Relaxed structures: ZrMo2SnSe8

In ZrMo2SnSe8 at 4 GPa, every Se atom was replaced by S or Te. Each began in the structure of ZrMo2SnSe8, and the atoms and the lattice relaxed at 4 GPa within its symmetry.

ZrMo2SnS8 (P2/m), at 4 GPa, relaxed in r2SCAN+rVV10 (VASP):
{"group": "P2/m", "cell": {"a": 5.925, "b": 3.427, "c": 11.124, "beta": 90.72}, "sites": [["Mo", "1c", 0, 0, 0.5], ["Mo", "1h", 0.5, 0.5, 0.5], ["S", "2m", 0.3314, 0, 0.3706], ["S", "2m", 0.3368, 0, 0.8593], ["S", "2n", 0.1656, 0.5, 0.1393], ["S", "2n", 0.1688, 0.5, 0.6283], ["Sn", "1a", 0, 0, 0], ["Zr", "1e", 0.5, 0.5, 0]]}

ZrMo2SnS8 (P2/m), at 4 GPa, relaxed in rev-vdW-DF2 (VASP):
{"group": "P2/m", "cell": {"a": 5.906, "b": 3.412, "c": 11.032, "beta": 90.7}, "sites": [["Mo", "1c", 0, 0, 0.5], ["Mo", "1h", 0.5, 0.5, 0.5], ["S", "2m", 0.3313, 0, 0.3678], ["S", "2m", 0.3393, 0, 0.856], ["S", "2n", 0.1683, 0.5, 0.1431], ["S", "2n", 0.169, 0.5, 0.631], ["Sn", "1a", 0, 0, 0], ["Zr", "1e", 0.5, 0.5, 0]]}

ZrMo2SnTe8 (P2/m), at 4 GPa, relaxed in r2SCAN+rVV10 (VASP):
{"group": "P2/m", "cell": {"a": 6.637, "b": 3.708, "c": 12.727, "beta": 90.52}, "sites": [["Mo", "1c", 0, 0, 0.5], ["Mo", "1h", 0.5, 0.5, 0.5], ["Sn", "1a", 0, 0, 0], ["Te", "2m", 0.3335, 0, 0.6324], ["Te", "2m", 0.3435, 0, 0.1476], ["Te", "2n", 0.1675, 0.5, 0.3683], ["Te", "2n", 0.1731, 0.5, 0.8535], ["Zr", "1e", 0.5, 0.5, 0]]}

ZrMo2SnTe8 (P2/m), at 4 GPa, relaxed in rev-vdW-DF2 (VASP):
{"group": "P2/m", "cell": {"a": 6.567, "b": 3.674, "c": 12.741, "beta": 90.53}, "sites": [["Mo", "1c", 0, 0, 0.5], ["Mo", "1h", 0.5, 0.5, 0.5], ["Sn", "1a", 0, 0, 0], ["Te", "2m", 0.3337, 0, 0.635], ["Te", "2m", 0.3464, 0, 0.151], ["Te", "2n", 0.1677, 0.5, 0.366], ["Te", "2n", 0.1761, 0.5, 0.8487], ["Zr", "1e", 0.5, 0.5, 0]]}
